Relaxed structures: RuO4

A uniaxial stress strained RuO4 along [100]. Positive strain is tensile. The atoms and the rest of the lattice relaxed, so that the only stress is the imposed one.

RuO4 (C2/c), relaxed in r2SCAN+D3(BJ) (VASP):
{"group": "C2/c", "cell": {"a": 9.142, "b": 4.307, "c": 8.27, "beta": 116.67}, "sites": [["O", "8f", 0.1187, 0.0178, 0.4271], ["O", "8f", 0.1196, 0.4712, 0.192], ["Ru", "4e", 0, 0.2446, 0.25]]}

RuO4 (C2/c), -1.5% uniaxial strain along [100], relaxed in r2SCAN+D3(BJ) (VASP):
{"group": "C2/c", "cell": {"a": 9.006, "b": 4.319, "c": 8.283, "beta": 116.39}, "sites": [["O", "8f", 0.1192, 0.0169, 0.4266], ["O", "8f", 0.1216, 0.4695, 0.1924], ["Ru", "4e", 0, 0.2431, 0.25]]}

RuO4 (C2/c), -1.5% uniaxial strain along [100], relaxed in rev-vdW-DF2 (VASP):
{"group": "C2/c", "cell": {"a": 9.128, "b": 4.407, "c": 8.422, "beta": 116.34}, "sites": [["O", "8f", 0.1184, 0.0186, 0.4248], ["O", "8f", 0.1209, 0.4653, 0.1929], ["Ru", "4e", 0, 0.2419, 0.25]]}

RuO4 (C2/c), -0.75% uniaxial strain along [100], relaxed in r2SCAN+D3(BJ) (VASP):
{"group": "C2/c", "cell": {"a": 9.075, "b": 4.313, "c": 8.275, "beta": 116.52}, "sites": [["O", "8f", 0.119, 0.0174, 0.4269], ["O", "8f", 0.1206, 0.4704, 0.1921], ["Ru", "4e", 0, 0.2439, 0.25]]}

RuO4 (C2/c), -0.75% uniaxial strain along [100], relaxed in rev-vdW-DF2 (VASP):
{"group": "C2/c", "cell": {"a": 9.198, "b": 4.4, "c": 8.415, "beta": 116.48}, "sites": [["O", "8f", 0.1182, 0.0191, 0.4251], ["O", "8f", 0.1199, 0.4661, 0.1927], ["Ru", "4e", 0, 0.2426, 0.25]]}

RuO4 (C2/c), +0.75% uniaxial strain along [100], relaxed in r2SCAN+D3(BJ) (VASP):
{"group": "C2/c", "cell": {"a": 9.212, "b": 4.302, "c": 8.266, "beta": 116.83}, "sites": [["O", "8f", 0.1185, 0.0183, 0.9274], ["O", "8f", 0.1187, 0.472, 0.6919], ["Ru", "4e", 0, 0.2454, 0.75]]}

RuO4 (C2/c), +0.75% uniaxial strain along [100], relaxed in rev-vdW-DF2 (VASP):
{"group": "C2/c", "cell": {"a": 9.337, "b": 4.387, "c": 8.405, "beta": 116.77}, "sites": [["O", "8f", 0.1176, 0.0199, 0.9256], ["O", "8f", 0.1179, 0.4679, 0.6924], ["Ru", "4e", 0, 0.2441, 0.75]]}

RuO4 (C2/c), +1.5% uniaxial strain along [100], relaxed in r2SCAN+D3(BJ) (VASP):
{"group": "C2/c", "cell": {"a": 9.281, "b": 4.295, "c": 8.263, "beta": 117.0}, "sites": [["O", "8f", 0.1177, 0.4728, 0.6918], ["O", "8f", 0.1182, 0.0186, 0.9278], ["Ru", "4e", 0, 0.246, 0.75]]}

RuO4 (C2/c), +1.5% uniaxial strain along [100], relaxed in rev-vdW-DF2 (VASP):
{"group": "C2/c", "cell": {"a": 9.406, "b": 4.383, "c": 8.405, "beta": 116.96}, "sites": [["O", "8f", 0.1169, 0.4685, 0.6924], ["O", "8f", 0.1173, 0.0203, 0.926], ["Ru", "4e", 0, 0.2446, 0.75]]}

RuO4 (C2/c), +1.5% uniaxial strain along [100], other dimensions held, relaxed in r2SCAN+D3(BJ) (VASP):
{"group": "C2/c", "cell": {"a": 9.281, "b": 4.307, "c": 8.297, "beta": 117.01}, "sites": [["O", "8f", 0.1177, 0.4717, 0.6922], ["O", "8f", 0.1181, 0.0187, 0.9271], ["Ru", "4e", 0, 0.2454, 0.75]]}

RuO4 (C2/c), +1.5% uniaxial strain along [100], other dimensions held, relaxed in rev-vdW-DF2 (VASP):
{"group": "C2/c", "cell": {"a": 9.406, "b": 4.393, "c": 8.433, "beta": 116.94}, "sites": [["O", "8f", 0.117, 0.4678, 0.6927], ["O", "8f", 0.1171, 0.0205, 0.9254], ["Ru", "4e", 0, 0.2444, 0.75]]}
